Relaxed structures: Hf3TiC2N2

In Hf3TiC2N2, one N atom in 8 (next to 2 Hf and 4 Ti) was replaced by F or S. All runs used one cell of 32 atoms, in which the atoms and the lattice relaxed.

F substituting for N (next to 2 Hf and 4 Ti) in Hf3TiC2N2 (P4mm), 1 in 8, relaxed in PBE (Quantum ESPRESSO):
{"group": "I4mm", "cell": {"a": 6.472, "c": 18.121}, "sites": [["C", "2a", 0, 0, 0.2522], ["C", "2a", 0, 0, 0.7503], ["C", "4b", 0, 0.5, 0.2523], ["C", "8c", 0.2488, 0.2488, 0.6191], ["F", "2a", 0, 0, 0.4977], ["Hf", "2a", 0, 0, 0.1254], ["Hf", "2a", 0, 0, 0.37], ["Hf", "2a", 0, 0, 0.6273], ["Hf", "2a", 0, 0, 0.8749], ["Hf", "4b", 0, 0.5, 0.1209], ["Hf", "4b", 0, 0.5, 0.3778], ["Hf", "8c", 0.2497, 0.2497, 0.7485], ["N", "2a", 0, 0, 0.0001], ["N", "4b", 0, 0.5, 0.4988], ["N", "8c", 0.2469, 0.2469, 0.3802], ["Ti", "8c", 0.2236, 0.2236, 0.0028]]}

S substituting for N (next to 2 Hf and 4 Ti) in Hf3TiC2N2 (P4mm), 1 in 8, relaxed in PBE (Quantum ESPRESSO):
{"group": "I4mm", "cell": {"a": 6.477, "c": 18.375}, "sites": [["C", "2a", 0, 0, 0.2492], ["C", "2a", 0, 0, 0.7531], ["C", "4b", 0, 0.5, 0.2527], ["C", "8c", 0.2499, 0.2499, 0.1209], ["Hf", "2a", 0, 0, 0.1241], ["Hf", "2a", 0, 0, 0.3659], ["Hf", "2a", 0, 0, 0.6296], ["Hf", "2a", 0, 0, 0.875], ["Hf", "4b", 0, 0.5, 0.1213], ["Hf", "4b", 0, 0.5, 0.3774], ["Hf", "8c", 0.25, 0.25, 0.2475], ["N", "2a", 0, 0, 0.9989], ["N", "4b", 0, 0.5, 0.4993], ["N", "8c", 0.2499, 0.2499, 0.3779], ["S", "2a", 0, 0, 0.4979], ["Ti", "8c", 0.2272, 0.2272, 0.0049]]}
